Computed properties of ZnAlBiS (R3m)

This crystal was derived from ZnAlAsS (R3m) by replacing As by Bi.

How was it computed?
Structure relaxed by r2SCAN in the program VASP. Relaxed separately: PBEsol (VASP) and the machine-learned potential PET-OMAD-S.

Computing times, on virtual CPUs of a shared AMD EPYC server
Method | k-points | One run
r2SCAN (VASP) | 10×10×10 | not given
PBEsol (VASP) | 10×10×10 | not given
MGGAC (VASP) | 10×10×10 | not given
r2SCAN+D3(BJ) (GPAW) | 10×10×10 | 8.6 min on 4 CPUs
HSE06 (VASP) | 10×10×10 | not given
PET-OMAD-S | n/a | under 1 s on 1 CPU
One run is the wall time to compute the 4-atom cell from scratch, at fixed geometry with those k-points, plus any analysis of its bands, orbitals and charges, which differs between methods. HSE06 (VASP) takes its exact exchange from every second k-point along each axis.

The formation energy's elemental references include the S8 molecule. The density of states is a broadened average over interpolated bands, and can be 20% or more from the value at the Fermi level itself.

Where are the atoms?
The crystal is trigonal, R3m (No. 160, hexagonal axes), with a = 4.218 Å, c = 20.154 Å. Its sites are Al 3a (0, 0, 0.4893); S 3a (0, 0, 0.3754); Zn 3a (0, 0, 0.0066); Bi 3a (0, 0, 0.8744).

What is known of its stability?
At 0 K, PBEsol finds no imaginary vibration at the zone centre.

What does the calculation predict?
Property | r2SCAN | PBEsol | PET-OMAD-S
Formation energy (eV/atom) | −0.380 | −0.245 | −0.252
Volume per atom (Å³) | 25.87 | 25.50 | 25.46
Bulk modulus (GPa) | n/a | 50 | 49
Density of states at E_F (states/eV per atom) | 0.05 | 0.10 | n/a
Shear modulus (GPa) | n/a | 21 | 22
Debye temperature from elasticity (K) | n/a | 222 | 225
Highest phonon at Γ (cm⁻¹) | n/a | 399 | 402

It has no band gap in r2SCAN. It has none in HSE06 either.